Relaxed structures: InGa3P2Sb2

In InGa3P2Sb2, every Ga atom was replaced by B or Al. Each began in the structure of InGa3P2Sb2, and the atoms and the lattice relaxed within its symmetry.

InGa3P2Sb2 (P-4m2), relaxed in AM05 (VASP):
{"group": "P-4m2", "cell": {"a": 4.17, "c": 11.798}, "sites": [["Ga", "1b", 0.5, 0.5, 0], ["Ga", "2e", 0, 0, 0.2675], ["In", "1c", 0.5, 0.5, 0.5], ["P", "2g", 0, 0.5, 0.3742], ["Sb", "2g", 0, 0.5, 0.8667]]}

InGa3P2Sb2 (P-4m2), relaxed in LAK (VASP):
{"group": "P-4m2", "cell": {"a": 4.247, "c": 12.009}, "sites": [["Ga", "1b", 0.5, 0.5, 0], ["Ga", "2e", 0, 0, 0.268], ["In", "1c", 0.5, 0.5, 0.5], ["P", "2g", 0, 0.5, 0.3751], ["Sb", "2g", 0, 0.5, 0.8663]]}

InGa3P2Sb2 (P-4m2), relaxed in mBEEF (VASP):
{"group": "P-4m2", "cell": {"a": 4.182, "c": 11.847}, "sites": [["Ga", "1b", 0.5, 0.5, 0], ["Ga", "2e", 0, 0, 0.2669], ["In", "1c", 0.5, 0.5, 0.5], ["P", "2g", 0, 0.5, 0.3744], ["Sb", "2g", 0, 0.5, 0.867]]}

InGa3P2Sb2 (P-4m2), relaxed in r2SCANh+SOC (our DFT code):
{"group": "P-4m2", "cell": {"a": 4.164, "c": 11.799}, "sites": [["Ga", "1b", 0.5, 0.5, 0], ["Ga", "2e", 0, 0, 0.2668], ["In", "1c", 0.5, 0.5, 0.5], ["P", "2g", 0, 0.5, 0.3739], ["Sb", "2g", 0, 0.5, 0.867]]}

InGa3P2Sb2 (P-4m2), relaxed in LDA (SIESTA):
{"group": "P-4m2", "cell": {"a": 4.145, "c": 11.718}, "sites": [["Ga", "1b", 0.5, 0.5, 0], ["Ga", "2e", 0, 0, 0.267], ["In", "1c", 0.5, 0.5, 0.5], ["P", "2g", 0, 0.5, 0.3741], ["Sb", "2g", 0, 0.5, 0.8668]]}

InB3P2Sb2 (P-4m2), relaxed in PBEsol (our DFT code):
{"group": "P-4m2", "cell": {"a": 3.633, "c": 10.741}, "sites": [["B", "1b", 0.5, 0.5, 0], ["B", "2e", 0, 0, 0.2477], ["In", "1c", 0.5, 0.5, 0.5], ["P", "2g", 0, 0.5, 0.3414], ["Sb", "2g", 0, 0.5, 0.8774]]}

InB3P2Sb2 (P-4m2), relaxed in AM05 (VASP):
{"group": "P-4m2", "cell": {"a": 3.638, "c": 10.75}, "sites": [["B", "1b", 0.5, 0.5, 0], ["B", "2e", 0, 0, 0.2483], ["In", "1c", 0.5, 0.5, 0.5], ["P", "2g", 0, 0.5, 0.3417], ["Sb", "2g", 0, 0.5, 0.8772]]}

InB3P2Sb2 (P-4m2), relaxed in LAK (VASP):
{"group": "P-4m2", "cell": {"a": 3.702, "c": 10.921}, "sites": [["B", "1b", 0.5, 0.5, 0], ["B", "2e", 0, 0, 0.247], ["In", "1c", 0.5, 0.5, 0.5], ["P", "2g", 0, 0.5, 0.3428], ["Sb", "2g", 0, 0.5, 0.8774]]}

InB3P2Sb2 (P-4m2), relaxed in mBEEF (VASP):
{"group": "P-4m2", "cell": {"a": 3.649, "c": 10.772}, "sites": [["B", "1b", 0.5, 0.5, 0], ["B", "2e", 0, 0, 0.2471], ["In", "1c", 0.5, 0.5, 0.5], ["P", "2g", 0, 0.5, 0.3426], ["Sb", "2g", 0, 0.5, 0.8775]]}

InB3P2Sb2 (P-4m2), relaxed in HSE06 (our DFT code):
{"group": "P-4m2", "cell": {"a": 3.644, "c": 10.759}, "sites": [["B", "1b", 0.5, 0.5, 0], ["B", "2e", 0, 0, 0.2465], ["In", "1c", 0.5, 0.5, 0.5], ["P", "2g", 0, 0.5, 0.342], ["Sb", "2g", 0, 0.5, 0.8777]]}

InAl3P2Sb2 (P-4m2), relaxed in PBEsol (our DFT code):
{"group": "P-4m2", "cell": {"a": 4.18, "c": 11.809}, "sites": [["Al", "1b", 0.5, 0.5, 0], ["Al", "2e", 0, 0, 0.2697], ["In", "1c", 0.5, 0.5, 0.5], ["P", "2g", 0, 0.5, 0.3745], ["Sb", "2g", 0, 0.5, 0.8652]]}

InAl3P2Sb2 (P-4m2), relaxed in AM05 (VASP):
{"group": "P-4m2", "cell": {"a": 4.19, "c": 11.844}, "sites": [["Al", "1b", 0.5, 0.5, 0], ["Al", "2e", 0, 0, 0.27], ["In", "1c", 0.5, 0.5, 0.5], ["P", "2g", 0, 0.5, 0.3748], ["Sb", "2g", 0, 0.5, 0.8651]]}

InAl3P2Sb2 (P-4m2), relaxed in LAK (VASP):
{"group": "P-4m2", "cell": {"a": 4.237, "c": 12.008}, "sites": [["Al", "1b", 0.5, 0.5, 0], ["Al", "2e", 0, 0, 0.2696], ["In", "1c", 0.5, 0.5, 0.5], ["P", "2g", 0, 0.5, 0.3738], ["Sb", "2g", 0, 0.5, 0.8653]]}

InAl3P2Sb2 (P-4m2), relaxed in mBEEF (VASP):
{"group": "P-4m2", "cell": {"a": 4.19, "c": 11.851}, "sites": [["Al", "1b", 0.5, 0.5, 0], ["Al", "2e", 0, 0, 0.2688], ["In", "1c", 0.5, 0.5, 0.5], ["P", "2g", 0, 0.5, 0.3738], ["Sb", "2g", 0, 0.5, 0.8657]]}

InAl3P2Sb2 (P-4m2), relaxed in r2SCANh+SOC (our DFT code):
{"group": "P-4m2", "cell": {"a": 4.182, "c": 11.838}, "sites": [["Al", "1b", 0.5, 0.5, 0], ["Al", "2e", 0, 0, 0.2691], ["In", "1c", 0.5, 0.5, 0.5], ["P", "2g", 0, 0.5, 0.3743], ["Sb", "2g", 0, 0.5, 0.8655]]}

InAl3P2Sb2 (P-4m2), relaxed in HSE06 (our DFT code):
{"group": "P-4m2", "cell": {"a": 4.188, "c": 11.847}, "sites": [["Al", "1b", 0.5, 0.5, 0], ["Al", "2e", 0, 0, 0.269], ["In", "1c", 0.5, 0.5, 0.5], ["P", "2g", 0, 0.5, 0.3742], ["Sb", "2g", 0, 0.5, 0.8655]]}

InAl3P2Sb2 (P-4m2), relaxed in LDA (SIESTA):
{"group": "P-4m2", "cell": {"a": 4.164, "c": 11.769}, "sites": [["Al", "1b", 0.5, 0.5, 0], ["Al", "2e", 0, 0, 0.2694], ["In", "1c", 0.5, 0.5, 0.5], ["P", "2g", 0, 0.5, 0.3744], ["Sb", "2g", 0, 0.5, 0.8653]]}

InAl3P2Sb2 (P-4m2), held on the lattice of InGa3P2Sb2, relaxed in r2SCAN (our DFT code):
{"group": "P-4m2", "cell": {"a": 4.176, "c": 11.815}, "sites": [["Al", "1b", 0.5, 0.5, 0], ["Al", "2e", 0, 0, 0.2692], ["In", "1c", 0.5, 0.5, 0.5], ["P", "2g", 0, 0.5, 0.374], ["Sb", "2g", 0, 0.5, 0.8654]]}

InAl3P2Sb2 (P-4m2), held on the lattice of InGa3P2Sb2, relaxed in PBEsol (our DFT code):
{"group": "P-4m2", "cell": {"a": 4.162, "c": 11.772}, "sites": [["Al", "1b", 0.5, 0.5, 0], ["Al", "2e", 0, 0, 0.2698], ["In", "1c", 0.5, 0.5, 0.5], ["P", "2g", 0, 0.5, 0.3745], ["Sb", "2g", 0, 0.5, 0.8651]]}

InAl3P2Sb2 (P-4m2), held on the lattice of InGa3P2Sb2, relaxed in AM05 (VASP):
{"group": "P-4m2", "cell": {"a": 4.169, "c": 11.798}, "sites": [["Al", "1b", 0.5, 0.5, 0], ["Al", "2e", 0, 0, 0.2702], ["In", "1c", 0.5, 0.5, 0.5], ["P", "2g", 0, 0.5, 0.3747], ["Sb", "2g", 0, 0.5, 0.865]]}

InAl3P2Sb2 (P-4m2), held on the lattice of InGa3P2Sb2, relaxed in LAK (VASP):
{"group": "P-4m2", "cell": {"a": 4.246, "c": 12.011}, "sites": [["Al", "1b", 0.5, 0.5, 0], ["Al", "2e", 0, 0, 0.2696], ["In", "1c", 0.5, 0.5, 0.5], ["P", "2g", 0, 0.5, 0.3739], ["Sb", "2g", 0, 0.5, 0.8652]]}

InAl3P2Sb2 (P-4m2), held on the lattice of InGa3P2Sb2, relaxed in mBEEF (VASP):
{"group": "P-4m2", "cell": {"a": 4.182, "c": 11.845}, "sites": [["Al", "1b", 0.5, 0.5, 0], ["Al", "2e", 0, 0, 0.2689], ["In", "1c", 0.5, 0.5, 0.5], ["P", "2g", 0, 0.5, 0.3738], ["Sb", "2g", 0, 0.5, 0.8657]]}

InAl3P2Sb2 (P-4m2), held on the lattice of InGa3P2Sb2, relaxed in HSE06 (our DFT code):
{"group": "P-4m2", "cell": {"a": 4.179, "c": 11.825}, "sites": [["Al", "1b", 0.5, 0.5, 0], ["Al", "2e", 0, 0, 0.269], ["In", "1c", 0.5, 0.5, 0.5], ["P", "2g", 0, 0.5, 0.3742], ["Sb", "2g", 0, 0.5, 0.8655]]}
